Relaxed structures: Pb2SnS2Te

Films of Pb2SnS2Te with (10-10) faces were cut to different thicknesses. Each has the bulk's composition, and bare surfaces. Indices refer to the conventional cell of the ordered crystal (P-3m1). The in-plane lattice was held at the bulk's, and all atoms relaxed.

Pb2SnS2Te (P-3m1), relaxed in HSE06 (VASP):
{"group": "P-3m1", "cell": {"a": 4.308, "c": 10.561}, "sites": [["Pb", "2d", "1/3", "2/3", 0.3082], ["S", "2d", "1/3", "2/3", 0.85], ["Sn", "1a", 0, 0, 0], ["Te", "1b", 0, 0, 0.5]]}

The (10-10) surface of Pb2SnS2Te (P-3m1), 3.7 Å film, relaxed in HSE06 (VASP):
6
Lattice="4.3084 0 0 0 10.5599 0 0 0 15.4609" pbc="T T F"
Pb 0 3.916 6.013
S 0 1.58 6.974
Sn 2.154 0 7.73
Te 2.154 5.28 7.73
S 0 8.98 8.487
Pb 0 6.644 9.448

The (10-10) surface of Pb2SnS2Te (P-3m1), 3.7 Å film, relaxed in PBEsol (Quantum ESPRESSO):
6
Lattice="4.2588 0 0 0 10.4136 0 0 0 15.4609" pbc="T T F"
Pb 0 3.877 5.991
S 0 1.545 6.991
Sn 2.129 0 7.73
Te 2.129 5.207 7.73
S 0 8.869 8.47
Pb 0 6.537 9.47

The (10-10) surface of Pb2SnS2Te (P-3m1), 3.7 Å film, relaxed in r2SCAN (VASP):
6
Lattice="4.3198 0 0 0 10.5602 0 0 0 15.4609" pbc="T T F"
Pb 0 3.918 6.001
S 0 1.585 7.005
Sn 2.16 0 7.73
Te 2.16 5.28 7.73
S 0 8.975 8.456
Pb 0 6.642 9.46

The (10-10) surface of Pb2SnS2Te (P-3m1), 7.4 Å film, relaxed in HSE06 (VASP):
12
Lattice="4.3084 0 0 0 10.5599 0 0 0 19.1523" pbc="T T F"
S 0 9.155 6.579
Pb 0 2.704 6.949
Te 2.154 4.695 7.45
Sn 2.154 10.35 7.497
Pb 0 7.195 8.588
S 0 1.802 9.579
S 2.154 8.757 9.574
Pb 2.154 3.365 10.565
Sn 0 0.209 11.655
Te 0 5.865 11.702
Pb 2.154 7.856 12.203
S 2.154 1.405 12.573

The (10-10) surface of Pb2SnS2Te (P-3m1), 7.4 Å film, relaxed in PBEsol (Quantum ESPRESSO):
12
Lattice="4.2588 0 0 0 10.4136 0 0 0 19.1523" pbc="T T F"
S 0 9.167 6.621
Pb 0 2.71 6.96
Te 2.129 4.693 7.59
Sn 2.129 10.369 7.573
Pb 0 7.161 8.59
S 0 1.695 9.518
S 2.129 8.718 9.634
Pb 2.129 3.253 10.562
Sn 0 0.044 11.579
Te 0 5.721 11.563
Pb 2.129 7.703 12.193
S 2.129 1.246 12.531

The (10-10) surface of Pb2SnS2Te (P-3m1), 7.4 Å film, relaxed in r2SCAN (VASP):
12
Lattice="4.3198 0 0 0 10.5602 0 0 0 19.1523" pbc="T T F"
S 0 9.138 6.58
Pb 0 2.71 6.93
Te 2.16 4.717 7.425
Sn 2.16 10.345 7.496
Pb 0 7.187 8.606
S 0 1.795 9.559
S 2.16 8.765 9.593
Pb 2.16 3.373 10.547
Sn 0 0.215 11.656
Te 0 5.843 11.728
Pb 2.16 7.85 12.223
S 2.16 1.422 12.572

The (10-10) surface of Pb2SnS2Te (P-3m1), 11.1 Å film, relaxed in HSE06 (VASP):
18
Lattice="4.3084 0 0 0 10.5599 0 0 0 22.8437" pbc="T T F"
S 0 9.093 6.728
Pb 0 2.793 6.787
Te 2.154 4.841 7.381
Sn 2.154 10.404 7.594
Pb 0 7.327 8.751
S 0 1.636 9.208
S 2.154 9.016 9.892
Pb 2.154 3.374 10.161
Sn 0 0 11.422
Te 0 5.28 11.422
Pb 2.154 7.186 12.683
S 2.154 1.543 12.952
S 0 8.924 13.636
Pb 0 3.233 14.093
Sn 2.154 0.156 15.25
Te 2.154 5.719 15.462
S 0 1.466 16.115
Pb 0 7.767 16.057

The (10-10) surface of Pb2SnS2Te (P-3m1), 11.1 Å film, relaxed in PBEsol (Quantum ESPRESSO):
18
Lattice="4.2588 0 0 0 10.4136 0 0 0 22.8437" pbc="T T F"
Pb 0 2.767 6.81
S 0 8.983 6.776
Te 2.129 4.817 7.442
Sn 2.129 10.306 7.656
Pb 0 7.204 8.794
S 0 1.583 9.214
S 2.129 8.88 9.971
Pb 2.129 3.292 10.196
Sn 0 0 11.422
Te 0 5.207 11.422
Pb 2.129 7.121 12.648
S 2.129 1.533 12.873
S 0 8.83 13.63
Pb 0 3.209 14.05
Sn 2.129 0.107 15.188
Te 2.129 5.597 15.402
Pb 0 7.647 16.034
S 0 1.43 16.067

The (10-10) surface of Pb2SnS2Te (P-3m1), 11.1 Å film, relaxed in r2SCAN (VASP):
18
Lattice="4.3198 0 0 0 10.5602 0 0 0 22.8437" pbc="T T F"
S 0 9.079 6.716
Pb 0 2.794 6.771
Te 2.16 4.854 7.371
Sn 2.16 10.393 7.582
Pb 0 7.31 8.754
S 0 1.629 9.2
S 2.16 9.014 9.902
Pb 2.16 3.362 10.162
Sn 0 0 11.422
Te 0 5.28 11.422
Pb 2.16 7.198 12.681
S 2.16 1.547 12.942
S 0 8.931 13.643
Pb 0 3.25 14.09
Sn 2.16 0.168 15.261
Te 2.16 5.707 15.472
S 0 1.481 16.128
Pb 0 7.766 16.072

The (10-10) surface of Pb2SnS2Te (P-3m1), 14.8 Å film, relaxed in HSE06 (VASP):
24
Lattice="4.3084 0 0 0 10.5599 0 0 0 26.5351" pbc="T T F"
S 0 8.985 6.36
Pb 0 2.555 6.542
Te 2.154 4.579 7.032
Sn 2.154 10.218 7.324
Pb 0 7.224 8.381
S 0 1.567 9.129
S 2.154 8.724 9.446
Pb 2.154 3.199 9.955
Sn 0 0.007 11.343
Te 0 5.349 11.42
S 2.154 1.406 12.299
Pb 2.154 7.154 12.704
Pb 0 3.406 13.831
S 0 9.154 14.236
Te 2.154 5.211 15.115
Sn 2.154 10.552 15.192
Pb 0 7.361 16.58
S 0 1.836 17.089
S 2.154 8.993 17.406
Pb 2.154 3.336 18.154
Sn 0 0.342 19.211
Te 0 5.981 19.504
Pb 2.154 8.005 19.993
S 2.154 1.575 20.175

The (10-10) surface of Pb2SnS2Te (P-3m1), 14.8 Å film, relaxed in PBEsol (Quantum ESPRESSO):
24
Lattice="4.2588 0 0 0 10.4136 0 0 0 26.5351" pbc="T T F"
S 0 8.988 6.638
Pb 0 2.703 6.751
Te 2.129 4.752 7.304
Sn 2.129 10.26 7.597
Pb 0 7.209 8.645
S 0 1.568 9.22
S 2.129 8.751 9.812
Pb 2.129 3.231 10.118
Te 0 5.278 11.431
Sn 0 10.389 11.433
S 2.129 1.461 12.477
Pb 2.129 7.144 12.716
Pb 0 3.27 13.819
S 0 8.952 14.058
Sn 2.129 0.024 15.102
Te 2.129 5.136 15.104
Pb 0 7.182 16.417
S 0 1.662 16.723
S 2.129 8.845 17.315
Pb 2.129 3.205 17.89
Sn 0 0.153 18.938
Te 0 5.662 19.231
Pb 2.129 7.71 19.784
S 2.129 1.425 19.898

The (10-10) surface of Pb2SnS2Te (P-3m1), 14.8 Å film, relaxed in r2SCAN (VASP):
24
Lattice="4.3198 0 0 0 10.5602 0 0 0 26.5351" pbc="T T F"
S 0 8.964 6.366
Pb 0 2.559 6.542
Te 2.16 4.599 7.031
Sn 2.16 10.203 7.327
Pb 0 7.201 8.407
S 0 1.564 9.131
S 2.16 8.717 9.476
Pb 2.16 3.206 9.962
Sn 0 10.555 11.342
Te 0 5.35 11.423
S 2.16 1.4 12.299
Pb 2.16 7.181 12.689
Pb 0 3.379 13.846
S 0 9.16 14.236
Te 2.16 5.21 15.112
Sn 2.16 0.005 15.194
Pb 0 7.354 16.573
S 0 1.843 17.059
S 2.16 8.996 17.404
Pb 2.16 3.359 18.128
Sn 0 0.357 19.208
Te 0 5.962 19.504
Pb 2.16 8.001 19.993
S 2.16 1.596 20.169
